Relaxed structures: Zr3N4

In Zr3N4, every Zr atom was replaced by Ti or Hf. Each began in the structure of Zr3N4, and the atoms and the lattice relaxed within its symmetry.

Zr3N4 (R-3m), relaxed in r2SCAN+SOC (our DFT code):
{"group": "R-3m", "cell": {"a": 3.432, "c": 25.364}, "sites": [["N", "6c", 0, 0, 0.1321], ["N", "6c", 0, 0, 0.3782], ["Zr", "3a", 0, 0, 0], ["Zr", "6c", 0, 0, 0.222]]}

Zr3N4 (R-3m), relaxed in AM05 (SIESTA):
{"group": "R-3m", "cell": {"a": 3.423, "c": 25.053}, "sites": [["N", "6c", 0, 0, 0.1322], ["N", "6c", 0, 0, 0.3784], ["Zr", "3a", 0, 0, 0], ["Zr", "6c", 0, 0, 0.2224]]}

Ti3N4 (R-3m), relaxed in PBEsol (our DFT code):
{"group": "R-3m", "cell": {"a": 3.144, "c": 23.762}, "sites": [["N", "6c", 0, 0, 0.1324], ["N", "6c", 0, 0, 0.3786], ["Ti", "3a", 0, 0, 0], ["Ti", "6c", 0, 0, 0.2237]]}

Ti3N4 (R-3m), relaxed in r2SCAN+SOC (our DFT code):
{"group": "R-3m", "cell": {"a": 3.156, "c": 24.118}, "sites": [["N", "6c", 0, 0, 0.1319], ["N", "6c", 0, 0, 0.3782], ["Ti", "3a", 0, 0, 0], ["Ti", "6c", 0, 0, 0.2233]]}

Ti3N4 (R-3m), relaxed in AM05 (SIESTA):
{"group": "R-3m", "cell": {"a": 3.149, "c": 23.861}, "sites": [["N", "6c", 0, 0, 0.1324], ["N", "6c", 0, 0, 0.3785], ["Ti", "3a", 0, 0, 0], ["Ti", "6c", 0, 0, 0.2239]]}

Hf3N4 (R-3m), relaxed in PBEsol (our DFT code):
{"group": "R-3m", "cell": {"a": 3.384, "c": 24.947}, "sites": [["Hf", "3a", 0, 0, 0], ["Hf", "6c", 0, 0, 0.2223], ["N", "6c", 0, 0, 0.1324], ["N", "6c", 0, 0, 0.3783]]}

Hf3N4 (R-3m), relaxed in r2SCAN+SOC (our DFT code):
{"group": "R-3m", "cell": {"a": 3.393, "c": 25.235}, "sites": [["Hf", "3a", 0, 0, 0], ["Hf", "6c", 0, 0, 0.2219], ["N", "6c", 0, 0, 0.1322], ["N", "6c", 0, 0, 0.3781]]}

Hf3N4 (R-3m), relaxed in AM05 (SIESTA):
{"group": "R-3m", "cell": {"a": 3.384, "c": 24.939}, "sites": [["Hf", "3a", 0, 0, 0], ["Hf", "6c", 0, 0, 0.2223], ["N", "6c", 0, 0, 0.1324], ["N", "6c", 0, 0, 0.3783]]}

Ti3N4 (R-3m), held on the lattice of Zr3N4, relaxed in r2SCAN (our DFT code):
{"group": "R-3m", "cell": {"a": 3.432, "c": 25.364}, "sites": [["N", "6c", 0, 0, 0.1327], ["N", "6c", 0, 0, 0.3764], ["Ti", "3a", 0, 0, 0], ["Ti", "6c", 0, 0, 0.2171]]}

Ti3N4 (R-3m), held on the lattice of Zr3N4, relaxed in PBEsol (our DFT code):
{"group": "R-3m", "cell": {"a": 3.417, "c": 25.006}, "sites": [["N", "6c", 0, 0, 0.1324], ["N", "6c", 0, 0, 0.3765], ["Ti", "3a", 0, 0, 0], ["Ti", "6c", 0, 0, 0.2176]]}

Ti3N4 (R-3m), held on the lattice of Zr3N4, relaxed in r2SCAN+SOC (our DFT code):
{"group": "R-3m", "cell": {"a": 3.432, "c": 25.364}, "sites": [["N", "6c", 0, 0, 0.1327], ["N", "6c", 0, 0, 0.3764], ["Ti", "3a", 0, 0, 0], ["Ti", "6c", 0, 0, 0.2171]]}

Ti3N4 (R-3m), held on the lattice of Zr3N4, relaxed in AM05 (SIESTA):
{"group": "R-3m", "cell": {"a": 3.423, "c": 25.051}, "sites": [["N", "6c", 0, 0, 0.1322], ["N", "6c", 0, 0, 0.3765], ["Ti", "3a", 0, 0, 0], ["Ti", "6c", 0, 0, 0.2179]]}
